Tetragonal AgLiHgSiS4 from first principles

AgLiHgSiS4 was derived from AgCuHgSiSe4 (I-4) by replacing Cu by Li, then replacing Se by S.

The geometry is from HSE06 (our DFT code, 420 eV cutoff) under symmetry constraints. Values from r2SCAN (our DFT code) and Hartree-Fock+SOC (our DFT code) follow a separate relaxation.

Computing times, on virtual CPUs of a shared AMD EPYC server
Method | k-points | One run
HSE06 (our DFT code) | 6×6×6 | 66 s on 4 CPUs
r2SCAN (our DFT code) | 6×6×6 | 65 s on 1 CPU
mBJ (VASP) | 6×6×6 | not given
mTASK (VASP) | 6×6×6 | not given
Hartree-Fock+SOC (our DFT code) | 3×3×3 | 4 min on 4 CPUs
One run is the wall time to compute the 8-atom cell from scratch, at fixed geometry with those k-points, plus any analysis of its bands, orbitals and charges, which differs between methods. Semilocal runs correct the energies, forces and stresses of Hartree-Fock+SOC (our DFT code) for a coarse k-mesh, and a single run's time leaves them out.

The Hartree-Fock+SOC k-mesh misses a band edge, which was reached by a step of 0.22 eV along the r2SCAN bands. The formation energy's elemental references include the S8 molecule. Hartree-Fock is exact exchange with no correlation, and so no screening. Hartree-Fock typically makes a semiconductor's gap 5.9 eV too wide.

The crystal is tetragonal (I-4). Its primitive cell in POSCAR format:
AgLiHgSiS4
1.0
-2.7579 2.7579 5.6705
2.7579 -2.7579 5.6705
2.7579 2.7579 -5.6705
Si Li S Ag Hg
1 1 4 1 1
Direct
0.75 0.25 0.5
0.5 0.5 0
0.4296 0.9078 0.0688
0.0922 0.161 0.5218
0.839 0.3608 0.9312
0.6392 0.5704 0.4782
0 0 0
0.25 0.75 0.5

Li has 4 S at 2.42 Å; Si has 4 S at 2.13 Å; Ag has 4 S at 2.56 Å.

Property | Method and value
Band gap (eV) | HSE06 gives 2.17, r2SCAN gives 1.41, Hartree-Fock+SOC gives 8.44
Formation energy (eV/atom) | HSE06 gives −0.703, r2SCAN gives −0.723
Volume per atom (Å³) | HSE06 gives 21.56, r2SCAN gives 21.47, Hartree-Fock+SOC gives 23.54
Bulk modulus (GPa) | Hartree-Fock+SOC gives 45
Harmonic-mean electron mass (m_e) | r2SCAN gives 0.262
Harmonic-mean hole mass (m_e) | r2SCAN gives 1.33

In HSE06 the gap is indirect.

At 0 K, HSE06 finds no imaginary vibration at the zone centre.